Relaxed structures: SrZrO3

A uniaxial stress strained SrZrO3 along [001]. Positive strain is tensile. Indices refer to the conventional cell of the ordered crystal (I4/mcm). The atoms and the rest of the lattice relaxed, so that the only stress is the imposed one.

SrZrO3 (I4/mcm), -1.6% uniaxial strain along [001], relaxed in PBE (VASP):
{"group": "I4/mcm", "cell": {"a": 5.842, "c": 8.269}, "sites": [["O", "4a", 0, 0, 0.25], ["O", "8h", 0.1947, 0.3053, 0], ["Sr", "4b", 0, 0.5, 0.25], ["Zr", "4c", 0, 0, 0]]}

SrZrO3 (I4/mcm), -0.8% uniaxial strain along [001], relaxed in PBE (VASP):
{"group": "I4/mcm", "cell": {"a": 5.828, "c": 8.336}, "sites": [["O", "4a", 0, 0, 0.25], ["O", "8h", 0.1938, 0.3062, 0], ["Sr", "4b", 0, 0.5, 0.25], ["Zr", "4c", 0, 0, 0]]}

SrZrO3 (I4/mcm), +0.8% uniaxial strain along [001], relaxed in PBE (VASP):
{"group": "I4/mcm", "cell": {"a": 5.802, "c": 8.47}, "sites": [["O", "4a", 0, 0, 0.25], ["O", "8h", 0.1921, 0.3079, 0], ["Sr", "4b", 0, 0.5, 0.25], ["Zr", "4c", 0, 0, 0]]}

SrZrO3 (I4/mcm), +1.6% uniaxial strain along [001], relaxed in PBE (VASP):
{"group": "I4/mcm", "cell": {"a": 5.79, "c": 8.538}, "sites": [["O", "4a", 0, 0, 0.25], ["O", "8h", 0.1913, 0.3087, 0], ["Sr", "4b", 0, 0.5, 0.25], ["Zr", "4c", 0, 0, 0]]}

SrZrO3 (I4/mcm), +1.6% uniaxial strain along [001], other dimensions held, relaxed in PBE (VASP):
{"group": "I4/mcm", "cell": {"a": 5.815, "c": 8.538}, "sites": [["O", "4a", 0, 0, 0.25], ["O", "8h", 0.1927, 0.3073, 0], ["Sr", "4b", 0, 0.5, 0.25], ["Zr", "4c", 0, 0, 0]]}
